Relaxed structures: Hf2TiN3

A uniaxial stress strained Hf2TiN3 along [001]. Positive strain is tensile. Indices refer to the conventional cell of the ordered crystal (C2/m). On the cubic axes of the simpler crystal in which Ti and Hf aren't told apart, [001] is of the type <110>. The atoms and the rest of the lattice relaxed, so that the only stress is the imposed one.

Hf2TiN3 (C2/m), relaxed in LAK (VASP):
{"group": "C2/m", "cell": {"a": 13.818, "b": 3.171, "c": 6.308, "beta": 103.36}, "sites": [["Hf", "4i", 0.0003, 0, 0.7433], ["Hf", "4i", 0.1715, 0.5, 0.0919], ["N", "2b", 0, 0.5, 0], ["N", "2d", 0, 0.5, 0.5], ["N", "4i", 0.1643, 0, 0.8308], ["N", "4i", 0.1646, 0, 0.3358], ["Ti", "4i", 0.1741, 0.5, 0.5821]]}

Hf2TiN3 (C2/m), relaxed in WC (SIESTA):
{"group": "C2/m", "cell": {"a": 13.666, "b": 3.139, "c": 6.254, "beta": 103.37}, "sites": [["Hf", "4i", 0.0001, 0, 0.2561], ["Hf", "4i", 0.1699, 0.5, 0.0902], ["N", "2b", 0, 0.5, 0], ["N", "2d", 0, 0.5, 0.5], ["N", "4i", 0.1654, 0, 0.8284], ["N", "4i", 0.1676, 0, 0.34], ["Ti", "4i", 0.1721, 0.5, 0.5807]]}

Hf2TiN3 (C2/m), -1% uniaxial strain along [001], relaxed in PBEsol (VASP):
{"group": "C2/m", "cell": {"a": 13.619, "b": 3.141, "c": 6.165, "beta": 103.26}, "sites": [["Hf", "4i", 0.0003, 0, 0.2557], ["Hf", "4i", 0.1699, 0.5, 0.09], ["N", "2b", 0, 0.5, 0], ["N", "2d", 0, 0.5, 0.5], ["N", "4i", 0.1654, 0, 0.8285], ["N", "4i", 0.1677, 0, 0.34], ["Ti", "4i", 0.1718, 0.5, 0.5811]]}

Hf2TiN3 (C2/m), -1% uniaxial strain along [001], relaxed in WC (SIESTA):
{"group": "C2/m", "cell": {"a": 13.675, "b": 3.152, "c": 6.192, "beta": 103.23}, "sites": [["Hf", "4i", 0.0002, 0, 0.2558], ["Hf", "4i", 0.17, 0.5, 0.0902], ["N", "2b", 0, 0.5, 0], ["N", "2d", 0, 0.5, 0.5], ["N", "4i", 0.1654, 0, 0.8282], ["N", "4i", 0.1676, 0, 0.34], ["Ti", "4i", 0.1721, 0.5, 0.581]]}

Hf2TiN3 (C2/m), -2% uniaxial strain along [001], relaxed in PBEsol (VASP):
{"group": "C2/m", "cell": {"a": 13.626, "b": 3.154, "c": 6.102, "beta": 103.13}, "sites": [["Hf", "4i", 0.0004, 0, 0.2554], ["Hf", "4i", 0.1699, 0.5, 0.0899], ["N", "2b", 0, 0.5, 0], ["N", "2d", 0, 0.5, 0.5], ["N", "4i", 0.1654, 0, 0.8283], ["N", "4i", 0.1677, 0, 0.34], ["Ti", "4i", 0.1718, 0.5, 0.5814]]}

Hf2TiN3 (C2/m), -2% uniaxial strain along [001], relaxed in WC (SIESTA):
{"group": "C2/m", "cell": {"a": 13.682, "b": 3.166, "c": 6.129, "beta": 103.1}, "sites": [["Hf", "4i", 0.0002, 0, 0.2554], ["Hf", "4i", 0.1701, 0.5, 0.0902], ["N", "2b", 0, 0.5, 0], ["N", "2d", 0, 0.5, 0.5], ["N", "4i", 0.1653, 0, 0.828], ["N", "4i", 0.1676, 0, 0.34], ["Ti", "4i", 0.1721, 0.5, 0.5812]]}

Hf2TiN3 (C2/m), -3% uniaxial strain along [001], relaxed in PBEsol (VASP):
{"group": "C2/m", "cell": {"a": 13.633, "b": 3.168, "c": 6.04, "beta": 103.0}, "sites": [["Hf", "4i", 0.0004, 0, 0.2551], ["Hf", "4i", 0.1699, 0.5, 0.0897], ["N", "2b", 0, 0.5, 0], ["N", "2d", 0, 0.5, 0.5], ["N", "4i", 0.1654, 0, 0.8281], ["N", "4i", 0.1678, 0, 0.3402], ["Ti", "4i", 0.1718, 0.5, 0.5816]]}

Hf2TiN3 (C2/m), -3% uniaxial strain along [001], relaxed in LAK (VASP):
{"group": "C2/m", "cell": {"a": 13.857, "b": 3.205, "c": 6.119, "beta": 102.92}, "sites": [["Hf", "4i", 0, 0, 0.7445], ["Hf", "4i", 0.172, 0.5, 0.0911], ["N", "2b", 0, 0.5, 0], ["N", "2d", 0, 0.5, 0.5], ["N", "4i", 0.1639, 0, 0.8292], ["N", "4i", 0.1643, 0, 0.3365], ["Ti", "4i", 0.1746, 0.5, 0.5833]]}

Hf2TiN3 (C2/m), -3% uniaxial strain along [001], relaxed in WC (SIESTA):
{"group": "C2/m", "cell": {"a": 13.688, "b": 3.18, "c": 6.067, "beta": 102.96}, "sites": [["Hf", "4i", 0.0003, 0, 0.2551], ["Hf", "4i", 0.1701, 0.5, 0.0899], ["N", "2b", 0, 0.5, 0], ["N", "2d", 0, 0.5, 0.5], ["N", "4i", 0.1653, 0, 0.8278], ["N", "4i", 0.1676, 0, 0.3401], ["Ti", "4i", 0.1721, 0.5, 0.5815]]}

Hf2TiN3 (C2/m), -3% uniaxial strain along [001], other dimensions held, relaxed in PBEsol (VASP):
{"group": "C2/m", "cell": {"a": 13.59, "b": 3.128, "c": 6.04, "beta": 103.01}, "sites": [["Hf", "4i", 0.0005, 0, 0.255], ["Hf", "4i", 0.1698, 0.5, 0.0894], ["N", "2b", 0, 0.5, 0], ["N", "2d", 0, 0.5, 0.5], ["N", "4i", 0.1653, 0, 0.8272], ["N", "4i", 0.1679, 0, 0.341], ["Ti", "4i", 0.1717, 0.5, 0.5818]]}

Hf2TiN3 (C2/m), -3% uniaxial strain along [001], other dimensions held, relaxed in WC (SIESTA):
{"group": "C2/m", "cell": {"a": 13.644, "b": 3.139, "c": 6.067, "beta": 102.99}, "sites": [["Hf", "4i", 0.0003, 0, 0.255], ["Hf", "4i", 0.17, 0.5, 0.0896], ["N", "2b", 0, 0.5, 0], ["N", "2d", 0, 0.5, 0.5], ["N", "4i", 0.1653, 0, 0.827], ["N", "4i", 0.1677, 0, 0.341], ["Ti", "4i", 0.1721, 0.5, 0.5817]]}
